Tl2HfCl2Br4 (C2/m)

This crystal was built from In2HfCl2Br4 (C2/m) by replacing In by Tl.

Method
The geometry is from r2SCAN (our DFT code, 500 eV cutoff) under symmetry constraints. Single-point runs followed with the hybrid HSE06 (VASP). Values from PBEsol (our DFT code) follow a separate relaxation.

Computing times, on virtual CPUs of a shared AMD EPYC server
Method | k-points | One run
r2SCAN (our DFT code) | 4×4×4 | 53 s on 1 CPU
PBEsol (our DFT code) | 4×4×4 | 29 s on 1 CPU
MS2 (GPAW) | 4×4×4 | not given
MVS (VASP) | 4×4×4 | not given
HSE06 (VASP) | 2×2×2 | not given
DD-r2SCANH (VASP) | 2×2×2 | not given
HSE06+BSE (VASP) | 4×4×4 | not given
One run is the wall time to compute the 9-atom cell from scratch, at fixed geometry with those k-points, plus any analysis of its bands, orbitals and charges, which differs between methods. One run of DD-r2SCANH (VASP) leaves out the run for its permittivity. The time of a method with +BSE in its name includes its semilocal bands and screening, but not the run whose gap it borrows.

Spin-orbit coupling is left out of the properties listed below, though the crystal holds Tl. The formation energy's elemental references include the Br2 molecule.

Structure
The crystal is monoclinic (C2/m). Its primitive cell in POSCAR format:
Tl2HfCl2Br4
1.0
6.2252 -3.7415 -0.1311
6.2252 3.7415 -0.1311
-4.4824 0 6.1611
Cl Br Tl Hf
2 4 2 1
Direct
0.241 0.241 0.299
0.759 0.759 0.701
0.7876 0.2809 0.7935
0.2124 0.7191 0.2065
0.7191 0.2124 0.2065
0.2809 0.7876 0.7935
0.2477 0.2477 0.7375
0.7523 0.7523 0.2625
0 0 0

Hf has 4 Br at 2.62 and 2 Cl at 2.43 Å.

Properties
Property | r2SCAN | HSE06 | PBEsol
Band gap (eV) | 3.57 | 4.23 | 3.02
Formation energy (eV/atom) | −1.601 | n/a | −1.392
Volume per atom (Å³) | 31.40 | n/a | 29.91
Harmonic-mean electron mass (m_e) | 1.422 | n/a | 1.284
Harmonic-mean hole mass (m_e) | n/a | n/a | 0.82
Long-wavelength refractive index | 1.99 | n/a | 2.13

In r2SCAN the valence edge is mainly Br p; the conduction edge is mainly Hf d. LDA in the program GPAW disagrees on the volume per atom, giving 27.42 Å³. Excitons were added by the Bethe-Salpeter equation (HSE06+BSE, in VASP), on r2SCAN bands moved rigidly to the gap of HSE06. In tests, such excitons' binding energies lay 10 to 90% above those of published calculations. The ions are held still. In a polar crystal their screening weakens the real binding, at times severalfold if it is well under 1 eV. The equation's k-mesh and limited bands can put its refractive index 5% off, or 10% near the absorption edge. HSE06's gap is often 1 to 3 eV too narrow in a wide-gap crystal, and about 1 eV in a thin film, which puts the excitons too low by as much, and an index up to 15% too high. In HSE06+BSE, the lowest direct exciton's binding energy is 0.96 eV, the lowest bright exciton's energy is 3.40 eV and the mean refractive index at 589 nm is 2.27. The binding energy counts from the smallest direct gap, and that exciton is dark or weak.

Stability
At 0 K, r2SCAN finds a vibration that is very soft or unstable.